Tetragonal Cu6InSn from first principles

Cu6InSn was built from Cu3Al (Fm-3m) by replacing Al by In, then replacing In by Sn, then making a 2 + 2 superlattice of Sn and In (001) planes.

How was it computed?
Structure relaxed by r2SCAN in our DFT code. Relaxed separately: the hybrid HSE06 (our DFT code), PBEsol (our DFT code) and the machine-learned potential PET-OMAD-S.

Computing times, on virtual CPUs of a shared AMD EPYC server
Method | k-points | One run
r2SCAN (our DFT code) | 8×8×2 | 97 s on 1 CPU
r2SCAN (VASP) | 8×8×2 | not given
PBEsol (our DFT code) | 8×8×2 | 78 s on 1 CPU
r2SCAN+D3(BJ) (VASP) | 8×8×2 | not given
HSE06 (our DFT code) | 8×8×2 | 76 s on 8 CPUs
PET-OMAD-S | n/a | under 1 s on 1 CPU
One run is the wall time to compute the 16-atom cell from scratch, at fixed geometry with those k-points, plus any analysis of its bands, orbitals and charges, which differs between methods.

HSE06 tends to make a metal's bands too wide and its moments too large, so a GGA is often nearer to measurement. The density of states is a broadened average over interpolated bands, and can be 20% or more from the value at the Fermi level itself.

What does the calculation predict?
Property | r2SCAN | HSE06 | PBEsol | PET-OMAD-S
Formation energy (eV/atom) | 0.037 | −0.034 | 0.014 | 0.011
Volume per atom (Å³) | 13.90 | 14.36 | 13.69 | 13.71
Bulk modulus (GPa) | n/a | 108 | 133 | 117
Density of states within 0.4 eV of E_F (states/eV per atom) | 0.25 | 0.21 | 0.26 | n/a
Shear modulus (GPa) | n/a | 32 | n/a | 28

It has no band gap in r2SCAN. It has none in HSE06 either.

What is known of its stability?
At 0 K, PBEsol finds no imaginary vibration at the zone centre. In r2SCAN it is unstable against its elements.

Where are the atoms?
The crystal is tetragonal, P4/nmm (No. 129, origin choice 1), with a = 3.837 Å, c = 15.103 Å. Its sites are In 2c (1/2, 0, 0.3752); Sn 2c (0, 1/2, 0.1254); Cu 2c (0, 1/2, 0.3762), 2c (1/2, 0, 0.1259), 2b (0, 0, 1/2), 2a (0, 0, 0), 4f (0, 0, 0.2504).